Crystal record: Ca2FeTeO6 (Fm-3m)

Ca2FeTeO6 was built from Sr2FeSO6 (I4/m; itself made from Sr2CuTeO6 by substitution) by replacing S by Te, then replacing Sr by Ca.

Structure relaxed by PBEsol in the program VASP. Relaxed separately: the machine-learned potential SevenNet-l3i5.

Computing times, on virtual CPUs of a shared server
Method | k-points | One run
PBEsol (VASP) | 7×7×7 | 2.5 min on 2 CPUs
SevenNet-l3i5 | n/a | 1.1 s on 1 CPU
One run is the wall time to compute the 10-atom cell from scratch, at fixed geometry with those k-points, plus any analysis of its bands, orbitals and charges, which differs between methods.

A machine-learned potential finds that this structure, once disturbed, distorts and gains at least 129 meV per atom. The density of states is a broadened average over interpolated bands, and can be 20% or more from the value at the Fermi level itself. PBEsol often misses the gap of magnetic compounds like this one. Bulk Ca2FeTeO6 was computed with parallel spins. At its relaxed geometry under PBEsol, one antiparallel start ends about 60 meV per magnetic atom higher, and no other order was tried.

data_Ca2FeTeO6
_symmetry_space_group_name_H-M 'Fm-3m'
_symmetry_Int_Tables_number 225
_cell_length_a 7.892
_cell_length_b 7.892
_cell_length_c 7.892
_cell_angle_alpha 90
_cell_angle_beta 90
_cell_angle_gamma 90
loop_
_atom_site_label
_atom_site_fract_x
_atom_site_fract_y
_atom_site_fract_z
O1 0 0 0.2498
Te1 0 0 0.5
Fe1 0 0 0
Ca1 0.25 0.25 0.25

Property | Method and value
Formation energy (eV/atom) | PBEsol gives −1.911
Spin moment per atom (μB) | PBEsol gives 0.41
Volume per atom (Å³) | PBEsol gives 12.29, SevenNet-l3i5 gives 12.88
Density of states at E_F (states/eV per atom) | PBEsol gives 0.36

It has no band gap in PBEsol, and the states at the Fermi level are mainly Fe d.

At 0 K, SevenNet-l3i5 finds it unstable, with imaginary vibration at the zone centre (down to 233i cm⁻¹).